Relaxed structures: LuIr

A uniaxial stress strained LuIr along [0001]. Positive strain is tensile. The atoms and the rest of the lattice relaxed, so that the only stress is the imposed one.

LuIr (P63/mmc), relaxed in r2SCAN (our DFT code):
{"group": "P6_3/mmc", "cell": {"a": 4.324, "c": 5.311}, "sites": [["Ir", "2a", 0, 0, 0], ["Lu", "2c", "1/3", "2/3", 0.25]]}

LuIr (P63/mmc), relaxed in AM05 (VASP):
{"group": "P6_3/mmc", "cell": {"a": 4.329, "c": 5.22}, "sites": [["Ir", "2a", 0, 0, 0], ["Lu", "2c", "1/3", "2/3", 0.25]]}

LuIr (P63/mmc), relaxed in N12 (VASP):
{"group": "P6_3/mmc", "cell": {"a": 4.326, "c": 5.268}, "sites": [["Ir", "2a", 0, 0, 0], ["Lu", "2c", "1/3", "2/3", 0.25]]}

LuIr (P63/mmc), relaxed in r2SCAN+D3(BJ)+SOC (our DFT code):
{"group": "P6_3/mmc", "cell": {"a": 4.332, "c": 5.231}, "sites": [["Ir", "2a", 0, 0, 0], ["Lu", "2c", "1/3", "2/3", 0.25]]}

LuIr (P63/mmc), relaxed in HSE12s (our DFT code):
{"group": "P6_3/mmc", "cell": {"a": 4.213, "c": 5.578}, "sites": [["Ir", "2a", 0, 0, 0], ["Lu", "2c", "1/3", "2/3", 0.25]]}

LuIr (P63/mmc), -2.4% uniaxial strain along [0001], relaxed in r2SCAN (our DFT code):
{"group": "P6_3/mmc", "cell": {"a": 4.379, "c": 5.184}, "sites": [["Ir", "2a", 0, 0, 0], ["Lu", "2c", "1/3", "2/3", 0.25]]}

LuIr (P63/mmc), -2.4% uniaxial strain along [0001], relaxed in PBEsol (our DFT code):
{"group": "P6_3/mmc", "cell": {"a": 4.37, "c": 5.113}, "sites": [["Ir", "2a", 0, 0, 0], ["Lu", "2c", "1/3", "2/3", 0.25]]}

LuIr (P63/mmc), -2.4% uniaxial strain along [0001], relaxed in AM05 (VASP):
{"group": "P6_3/mmc", "cell": {"a": 4.382, "c": 5.095}, "sites": [["Ir", "2a", 0, 0, 0], ["Lu", "2c", "1/3", "2/3", 0.25]]}

LuIr (P63/mmc), -2.4% uniaxial strain along [0001], relaxed in N12 (VASP):
{"group": "P6_3/mmc", "cell": {"a": 4.379, "c": 5.142}, "sites": [["Ir", "2a", 0, 0, 0], ["Lu", "2c", "1/3", "2/3", 0.25]]}

LuIr (P63/mmc), -2.4% uniaxial strain along [0001], relaxed in r2SCAN+D3(BJ)+SOC (our DFT code):
{"group": "P6_3/mmc", "cell": {"a": 4.385, "c": 5.106}, "sites": [["Ir", "2a", 0, 0, 0], ["Lu", "2c", "1/3", "2/3", 0.25]]}

LuIr (P63/mmc), -2.4% uniaxial strain along [0001], relaxed in HSE06 (our DFT code):
{"group": "P6_3/mmc", "cell": {"a": 4.3, "c": 5.377}, "sites": [["Ir", "2a", 0, 0, 0], ["Lu", "2c", "1/3", "2/3", 0.25]]}

LuIr (P63/mmc), -2.4% uniaxial strain along [0001], relaxed in HSE12s (our DFT code):
{"group": "P6_3/mmc", "cell": {"a": 4.263, "c": 5.444}, "sites": [["Ir", "2a", 0, 0, 0], ["Lu", "2c", "1/3", "2/3", 0.25]]}

LuIr (P63/mmc), -1.2% uniaxial strain along [0001], relaxed in r2SCAN (our DFT code):
{"group": "P6_3/mmc", "cell": {"a": 4.352, "c": 5.247}, "sites": [["Ir", "2a", 0, 0, 0], ["Lu", "2c", "1/3", "2/3", 0.25]]}

LuIr (P63/mmc), -1.2% uniaxial strain along [0001], relaxed in PBEsol (our DFT code):
{"group": "P6_3/mmc", "cell": {"a": 4.344, "c": 5.176}, "sites": [["Ir", "2a", 0, 0, 0], ["Lu", "2c", "1/3", "2/3", 0.25]]}

LuIr (P63/mmc), -1.2% uniaxial strain along [0001], relaxed in AM05 (VASP):
{"group": "P6_3/mmc", "cell": {"a": 4.355, "c": 5.158}, "sites": [["Ir", "2a", 0, 0, 0], ["Lu", "2c", "1/3", "2/3", 0.25]]}

LuIr (P63/mmc), -1.2% uniaxial strain along [0001], relaxed in N12 (VASP):
{"group": "P6_3/mmc", "cell": {"a": 4.352, "c": 5.205}, "sites": [["Ir", "2a", 0, 0, 0], ["Lu", "2c", "1/3", "2/3", 0.25]]}

LuIr (P63/mmc), -1.2% uniaxial strain along [0001], relaxed in r2SCAN+D3(BJ)+SOC (our DFT code):
{"group": "P6_3/mmc", "cell": {"a": 4.358, "c": 5.168}, "sites": [["Ir", "2a", 0, 0, 0], ["Lu", "2c", "1/3", "2/3", 0.25]]}

LuIr (P63/mmc), -1.2% uniaxial strain along [0001], relaxed in HSE06 (our DFT code):
{"group": "P6_3/mmc", "cell": {"a": 4.272, "c": 5.443}, "sites": [["Ir", "2a", 0, 0, 0], ["Lu", "2c", "1/3", "2/3", 0.25]]}

LuIr (P63/mmc), -1.2% uniaxial strain along [0001], relaxed in HSE12s (our DFT code):
{"group": "P6_3/mmc", "cell": {"a": 4.238, "c": 5.511}, "sites": [["Ir", "2a", 0, 0, 0], ["Lu", "2c", "1/3", "2/3", 0.25]]}

LuIr (P63/mmc), +1.2% uniaxial strain along [0001], relaxed in r2SCAN (our DFT code):
{"group": "P6_3/mmc", "cell": {"a": 4.296, "c": 5.375}, "sites": [["Ir", "2a", 0, 0, 0], ["Lu", "2c", "1/3", "2/3", 0.25]]}

LuIr (P63/mmc), +1.2% uniaxial strain along [0001], relaxed in PBEsol (our DFT code):
{"group": "P6_3/mmc", "cell": {"a": 4.291, "c": 5.302}, "sites": [["Ir", "2a", 0, 0, 0], ["Lu", "2c", "1/3", "2/3", 0.25]]}

LuIr (P63/mmc), +1.2% uniaxial strain along [0001], relaxed in AM05 (VASP):
{"group": "P6_3/mmc", "cell": {"a": 4.303, "c": 5.283}, "sites": [["Ir", "2a", 0, 0, 0], ["Lu", "2c", "1/3", "2/3", 0.25]]}

LuIr (P63/mmc), +1.2% uniaxial strain along [0001], relaxed in N12 (VASP):
{"group": "P6_3/mmc", "cell": {"a": 4.299, "c": 5.331}, "sites": [["Ir", "2a", 0, 0, 0], ["Lu", "2c", "1/3", "2/3", 0.25]]}

LuIr (P63/mmc), +1.2% uniaxial strain along [0001], relaxed in r2SCAN+D3(BJ)+SOC (our DFT code):
{"group": "P6_3/mmc", "cell": {"a": 4.307, "c": 5.294}, "sites": [["Ir", "2a", 0, 0, 0], ["Lu", "2c", "1/3", "2/3", 0.25]]}

LuIr (P63/mmc), +1.2% uniaxial strain along [0001], relaxed in HSE06 (our DFT code):
{"group": "P6_3/mmc", "cell": {"a": 4.222, "c": 5.575}, "sites": [["Ir", "2a", 0, 0, 0], ["Lu", "2c", "1/3", "2/3", 0.25]]}

LuIr (P63/mmc), +1.2% uniaxial strain along [0001], relaxed in HSE12s (our DFT code):
{"group": "P6_3/mmc", "cell": {"a": 4.188, "c": 5.645}, "sites": [["Ir", "2a", 0, 0, 0], ["Lu", "2c", "1/3", "2/3", 0.25]]}

LuIr (P63/mmc), +2.4% uniaxial strain along [0001], relaxed in r2SCAN (our DFT code):
{"group": "P6_3/mmc", "cell": {"a": 4.269, "c": 5.438}, "sites": [["Ir", "2a", 0, 0, 0], ["Lu", "2c", "1/3", "2/3", 0.25]]}

LuIr (P63/mmc), +2.4% uniaxial strain along [0001], relaxed in PBEsol (our DFT code):
{"group": "P6_3/mmc", "cell": {"a": 4.265, "c": 5.364}, "sites": [["Ir", "2a", 0, 0, 0], ["Lu", "2c", "1/3", "2/3", 0.25]]}

LuIr (P63/mmc), +2.4% uniaxial strain along [0001], relaxed in AM05 (VASP):
{"group": "P6_3/mmc", "cell": {"a": 4.276, "c": 5.346}, "sites": [["Ir", "2a", 0, 0, 0], ["Lu", "2c", "1/3", "2/3", 0.25]]}

LuIr (P63/mmc), +2.4% uniaxial strain along [0001], relaxed in N12 (VASP):
{"group": "P6_3/mmc", "cell": {"a": 4.272, "c": 5.395}, "sites": [["Ir", "2a", 0, 0, 0], ["Lu", "2c", "1/3", "2/3", 0.25]]}

LuIr (P63/mmc), +2.4% uniaxial strain along [0001], relaxed in r2SCAN+D3(BJ)+SOC (our DFT code):
{"group": "P6_3/mmc", "cell": {"a": 4.281, "c": 5.357}, "sites": [["Ir", "2a", 0, 0, 0], ["Lu", "2c", "1/3", "2/3", 0.25]]}

LuIr (P63/mmc), +2.4% uniaxial strain along [0001], relaxed in HSE06 (our DFT code):
{"group": "P6_3/mmc", "cell": {"a": 4.195, "c": 5.641}, "sites": [["Ir", "2a", 0, 0, 0], ["Lu", "2c", "1/3", "2/3", 0.25]]}

LuIr (P63/mmc), +2.4% uniaxial strain along [0001], relaxed in HSE12s (our DFT code):
{"group": "P6_3/mmc", "cell": {"a": 4.166, "c": 5.712}, "sites": [["Ir", "2a", 0, 0, 0], ["Lu", "2c", "1/3", "2/3", 0.25]]}

LuIr (P63/mmc), +2.4% uniaxial strain along [0001], other dimensions held, relaxed in r2SCAN (our DFT code):
{"group": "P6_3/mmc", "cell": {"a": 4.324, "c": 5.438}, "sites": [["Ir", "2a", 0, 0, 0], ["Lu", "2c", "1/3", "2/3", 0.25]]}

LuIr (P63/mmc), +2.4% uniaxial strain along [0001], other dimensions held, relaxed in PBEsol (our DFT code):
{"group": "P6_3/mmc", "cell": {"a": 4.317, "c": 5.364}, "sites": [["Ir", "2a", 0, 0, 0], ["Lu", "2c", "1/3", "2/3", 0.25]]}

LuIr (P63/mmc), +2.4% uniaxial strain along [0001], other dimensions held, relaxed in AM05 (VASP):
{"group": "P6_3/mmc", "cell": {"a": 4.329, "c": 5.346}, "sites": [["Ir", "2a", 0, 0, 0], ["Lu", "2c", "1/3", "2/3", 0.25]]}

LuIr (P63/mmc), +2.4% uniaxial strain along [0001], other dimensions held, relaxed in N12 (VASP):
{"group": "P6_3/mmc", "cell": {"a": 4.326, "c": 5.395}, "sites": [["Ir", "2a", 0, 0, 0], ["Lu", "2c", "1/3", "2/3", 0.25]]}

LuIr (P63/mmc), +2.4% uniaxial strain along [0001], other dimensions held, relaxed in r2SCAN+D3(BJ)+SOC (our DFT code):
{"group": "P6_3/mmc", "cell": {"a": 4.332, "c": 5.357}, "sites": [["Ir", "2a", 0, 0, 0], ["Lu", "2c", "1/3", "2/3", 0.25]]}

LuIr (P63/mmc), +2.4% uniaxial strain along [0001], other dimensions held, relaxed in HSE06 (our DFT code):
{"group": "P6_3/mmc", "cell": {"a": 4.248, "c": 5.641}, "sites": [["Ir", "2a", 0, 0, 0], ["Lu", "2c", "1/3", "2/3", 0.25]]}

LuIr (P63/mmc), +2.4% uniaxial strain along [0001], other dimensions held, relaxed in HSE12s (our DFT code):
{"group": "P6_3/mmc", "cell": {"a": 4.213, "c": 5.712}, "sites": [["Ir", "2a", 0, 0, 0], ["Lu", "2c", "1/3", "2/3", 0.25]]}
